Relaxed structures: HfRhSn

One point defect at a time was put into HfRhSn: Sn-on-Rh antisite (9-fold site); Rh vacancy (10-fold site); Sn vacancy. The perfect cell has 36 atoms. Its lattice was held, and the atoms relaxed.

A neutral Sn-on-Rh antisite (9-fold site) in HfRhSn (P-62c), 36-atom cell, relaxed in r2SCAN:
{"group": "P-6", "cell": {"a": 7.326, "c": 14.439}, "sites": [["Hf", "3j", 0.0248, 0.4147, 0], ["Hf", "3k", 0.0202, 0.4066, 0.5], ["Hf", "6l", 0.4019, 0.0218, 0.2562], ["Rh", "1b", 0, 0, 0.5], ["Rh", "2g", 0, 0, 0.2547], ["Rh", "2h", "1/3", "2/3", 0.1479], ["Rh", "2h", "1/3", "2/3", 0.3565], ["Rh", "2i", "2/3", "1/3", 0.1029], ["Rh", "2i", "2/3", "1/3", 0.3955], ["Sn", "1a", 0, 0, 0], ["Sn", "6l", 0.0006, 0.7273, 0.3779], ["Sn", "6l", 0.0006, 0.7162, 0.1366]]}

A neutral Sn-on-Rh antisite (9-fold site) in HfRhSn (P-62c), 36-atom cell, relaxed in PBEsol:
{"group": "P-6", "cell": {"a": 7.299, "c": 14.276}, "sites": [["Hf", "3j", 0.0288, 0.417, 0], ["Hf", "3k", 0.0213, 0.4071, 0.5], ["Hf", "6l", 0.4019, 0.0223, 0.2558], ["Rh", "1b", 0, 0, 0.5], ["Rh", "2g", 0, 0, 0.2548], ["Rh", "2h", "1/3", "2/3", 0.1489], ["Rh", "2h", "1/3", "2/3", 0.3563], ["Rh", "2i", "2/3", "1/3", 0.1024], ["Rh", "2i", "2/3", "1/3", 0.3954], ["Sn", "1a", 0, 0, 0], ["Sn", "6l", 0.0002, 0.7156, 0.1363], ["Sn", "6l", 0.0005, 0.7265, 0.3778]]}

A neutral Rh vacancy (10-fold site) in HfRhSn (P-62c), 36-atom cell, relaxed in r2SCAN:
{"group": "P3", "cell": {"a": 7.326, "c": 14.439}, "sites": [["Hf", "3d", 0.0064, 0.3974, 0.1231], ["Hf", "3d", 0.0169, 0.405, 0.625], ["Hf", "3d", 0.4058, 0.0178, 0.8745], ["Hf", "3d", 0.4064, 0.0191, 0.3754], ["Rh", "1a", 0, 0, 0.1259], ["Rh", "1a", 0, 0, 0.3724], ["Rh", "1a", 0, 0, 0.6242], ["Rh", "1a", 0, 0, 0.8742], ["Rh", "1b", "1/3", "2/3", 0.4856], ["Rh", "1b", "1/3", "2/3", 0.772], ["Rh", "1b", "1/3", "2/3", 0.9906], ["Rh", "1c", "2/3", "1/3", 0.0192], ["Rh", "1c", "2/3", "1/3", 0.2357], ["Rh", "1c", "2/3", "1/3", 0.5159], ["Rh", "1c", "2/3", "1/3", 0.7307], ["Sn", "3d", 0.0005, 0.7297, 0.7497], ["Sn", "3d", 0.0011, 0.7312, 0.4984], ["Sn", "3d", 0.0024, 0.7326, 0.9999], ["Sn", "3d", 0.0203, 0.7333, 0.2494]]}

A neutral Rh vacancy (10-fold site) in HfRhSn (P-62c), 36-atom cell, relaxed in PBEsol:
{"group": "P3", "cell": {"a": 7.299, "c": 14.276}, "sites": [["Hf", "3d", 0.0074, 0.3982, 0.1231], ["Hf", "3d", 0.0183, 0.406, 0.625], ["Hf", "3d", 0.4067, 0.019, 0.8745], ["Hf", "3d", 0.4078, 0.0212, 0.3753], ["Rh", "1a", 0, 0, 0.1268], ["Rh", "1a", 0, 0, 0.3715], ["Rh", "1a", 0, 0, 0.6244], ["Rh", "1a", 0, 0, 0.8742], ["Rh", "1b", "1/3", "2/3", 0.4855], ["Rh", "1b", "1/3", "2/3", 0.7715], ["Rh", "1b", "1/3", "2/3", 0.9901], ["Rh", "1c", "2/3", "1/3", 0.0191], ["Rh", "1c", "2/3", "1/3", 0.2358], ["Rh", "1c", "2/3", "1/3", 0.5164], ["Rh", "1c", "2/3", "1/3", 0.7305], ["Sn", "3d", 0.0002, 0.7289, 0.7497], ["Sn", "3d", 0.001, 0.7312, 0.4982], ["Sn", "3d", 0.0025, 0.7325, 0.0001], ["Sn", "3d", 0.0215, 0.7321, 0.2496]]}

A neutral Sn vacancy in HfRhSn (P-62c), 36-atom cell, relaxed in r2SCAN:
{"group": "C2", "cell": {"a": 12.689, "b": 7.326, "c": 14.439, "beta": 90.0}, "sites": [["Hf", "4c", 0.0073, 0.6026, 0.3728], ["Hf", "4c", 0.0117, 0.5847, 0.884], ["Hf", "4c", 0.1906, 0.2165, 0.8807], ["Hf", "4c", 0.1951, 0.2103, 0.3735], ["Hf", "4c", 0.2006, 0.1902, 0.1227], ["Hf", "4c", 0.2034, 0.1852, 0.6274], ["Rh", "4c", 0.0002, 0, 0.6277], ["Rh", "4c", 0.0002, 0.0154, 0.8851], ["Rh", "4c", 0.165, 0.4965, 0.014], ["Rh", "4c", 0.1671, 0.4998, 0.5189], ["Rh", "4c", 0.1688, 0.4987, 0.7342], ["Rh", "4c", 0.1695, 0.4997, 0.2303], ["Sn", "2b", 0, 0.269, 0.5], ["Sn", "4c", 0.0008, 0.2707, 0.2461], ["Sn", "4c", 0.131, 0.8654, 0.7567], ["Sn", "4c", 0.1316, 0.8645, 0.2433], ["Sn", "4c", 0.134, 0.8653, 0.4998], ["Sn", "4c", 0.1341, 0.8646, 0.0007]]}

A neutral Sn vacancy in HfRhSn (P-62c), 36-atom cell, relaxed in PBEsol:
{"group": "C2", "cell": {"a": 12.642, "b": 7.299, "c": 14.276, "beta": 90.0}, "sites": [["Hf", "4c", 0.0077, 0.6027, 0.3728], ["Hf", "4c", 0.0119, 0.5831, 0.8843], ["Hf", "4c", 0.1895, 0.2181, 0.881], ["Hf", "4c", 0.1953, 0.2109, 0.3734], ["Hf", "4c", 0.1997, 0.1906, 0.1222], ["Hf", "4c", 0.2041, 0.1842, 0.6278], ["Rh", "4c", 0, 0.0187, 0.8863], ["Rh", "4c", 0.0002, 0.9993, 0.6275], ["Rh", "4c", 0.1655, 0.4965, 0.0141], ["Rh", "4c", 0.167, 0.4995, 0.5188], ["Rh", "4c", 0.1687, 0.4981, 0.7346], ["Rh", "4c", 0.1695, 0.4995, 0.2306], ["Sn", "2b", 0, 0.2693, 0.5], ["Sn", "4c", 0.0008, 0.2709, 0.2471], ["Sn", "4c", 0.1308, 0.865, 0.7575], ["Sn", "4c", 0.1315, 0.8647, 0.2426], ["Sn", "4c", 0.1344, 0.8648, 0.4998], ["Sn", "4c", 0.1345, 0.8634, 0.0005]]}
